Crystal record: Mg2CdCaO4 (Cm)

Mg2CdCaO4 was built from Mg2CdZnS4 (Cm; itself made from ZnS by substitution) by replacing Zn by Ca, then replacing S by O.

How was it computed?
We optimised the atoms and lattice with plane-wave r2SCAN in VASP, keeping the symmetry. We then ran the hybrid HSE06@PBE (GPAW) on the result. For comparison we relaxed it with PBEsol (VASP) and the machine-learned potential SevenNet-0.

Computing times, on virtual CPUs of a shared server
Method | k-points | One run
r2SCAN (VASP) | 8×5×8 | not given
r2SCAN (GPAW) | 8×5×8 | 15 min on 8 CPUs
PBEsol (VASP) | 8×5×8 | not given
SCAN (GPAW) | 8×5×8 | 13 min on 8 CPUs
HSE06@PBE (GPAW) | 4×3×4 | 6.8 min on 4 CPUs
SevenNet-0 | n/a | under 1 s on 1 CPU
One run is the wall time to compute the 8-atom cell from scratch, at fixed geometry with those k-points, plus any analysis of its bands, orbitals and charges, which differs between methods.

Where are the atoms?
The crystal is monoclinic (Cm). Its primitive cell in fractional coordinates:
a, b, c = 3.45, 5.912, 6.593 Å; α, β, γ = 116.66°, 105.17°, 90°
Mg 0.5021 0.174 0.0043
Mg 0.9986 0.6611 0.9971
O 0.6753 0.3461 0.3506
O 0.4525 0.7862 0.9049
O 0.1706 0.835 0.3411
O 0.9495 0.2806 0.8991
Ca 0.7474 0.0768 0.4948
Cd 0.254 0.5901 0.508

Ca has 4 O at 2.16 to 2.28 Å; Mg has 4 O at 1.94 to 2.08 Å; Cd has 4 O at 2.16 to 2.24 Å.

What is known of its stability?
At 0 K, PBEsol finds no imaginary vibration at the zone centre.

What does the calculation predict?
Band gap (eV): r2SCAN gives 2.29, HSE06@PBE gives 3.26, PBEsol gives 1.78
Formation energy (eV/atom): r2SCAN gives −2.445, PBEsol gives −2.275, SevenNet-0 gives −2.239
Volume per atom (Å³): r2SCAN gives 14.36, PBEsol gives 14.28, SevenNet-0 gives 14.89
Bulk modulus (GPa): PBEsol gives 101, SevenNet-0 gives 86
Harmonic-mean electron mass (m_e): r2SCAN gives 0.346, PBEsol gives 0.315
Harmonic-mean hole mass (m_e): r2SCAN gives 2.54, PBEsol gives 2.48

In r2SCAN the gap is indirect; the valence edge is mainly O p; the conduction edge is mainly O s and Cd s.